Tetragonal BaSrCa2Li from first principles

BaSrCa2Li was built from BaSrCa2Cu (P4/mmm) by replacing Cu by Li.

Our DFT code relaxed the cell in r2SCAN, with our DFT code's soft PAW datasets, plane waves to 500 eV, Gaussian smearing of 0.1 eV. A copy was also relaxed with PBEsol (our DFT code).

Computing times, on virtual CPUs of a shared AMD EPYC server
Method | k-points | One run
r2SCAN (our DFT code) | 7×7×6 | 52 s on 1 CPU
PBEsol (our DFT code) | 7×7×6 | 30 s on 1 CPU
rMS-RPBEl (VASP) | 7×7×6 | not given
r2SCAN+SOC (our DFT code) | 7×7×6 | 84 s on 1 CPU
HSE06 (our DFT code) | 6×6×5 | 52 s on 4 CPUs
HSE12 (our DFT code) | 6×6×5 | 58 s on 4 CPUs
One run is the wall time to compute the 5-atom cell from scratch, at fixed geometry with those k-points, plus any analysis of its bands, orbitals and charges, which differs between methods.

The plasma energy is the unscreened one, from the bands' slopes on the Fermi surface, which was sampled on a fine grid of its own, and not on the k-mesh. It is not the plasmon's energy, which is shifted by transitions between bands. Among metals that have been measured, Drude fits to optical data mostly come within 10% of such values for simple and noble metals. They are up to about 40% lower for transition metals and their compounds, and lower still for strongly correlated ones. The mean over directions is a root mean square. The product ρλ of resistivity and mean free path follows from the Fermi surface alone, which was sampled on a fine grid of its own, and not on the k-mesh. It assumes one mean free path λ for all electrons, and gives neither ρ nor λ by itself. The smaller it is, the less resistivity a thin film's or wire's surfaces add. As a guide to real films it is rough: among metals that have been measured, fits to resistivity against thickness match it for some, and are larger for most, at times tenfold. The mean over directions is a harmonic one.

Tetragonal, P4/mmm (No. 123), with a = 6.202 Å, c = 6.275 Å
Ca 2e (0, 1/2, 1/2)
Li 1d (1/2, 1/2, 1/2)
Sr 1c (1/2, 1/2, 0)
Ba 1a (0, 0, 0)

Method | Formation energy (eV/atom) | Volume per atom (Å³) | Drude plasma energy (mean over directions), in eV | Resistivity times mean free path, ρλ (mean over directions), in 10⁻¹⁶ Ω m²
r2SCAN | 0.118 | 48.27 | 2.44 | 26.7
PBEsol | 0.136 | 45.25 | 2.04 | 27.5

It has no band gap in r2SCAN. It has none in HSE06 or HSE12 either.

At 0 K, PBEsol finds an imaginary vibration in a supercell of 40 atoms, which may only come from too few k-points, though PBEsol in the program VASP finds no imaginary vibration at the zone centre. In r2SCAN it is unstable against its elements.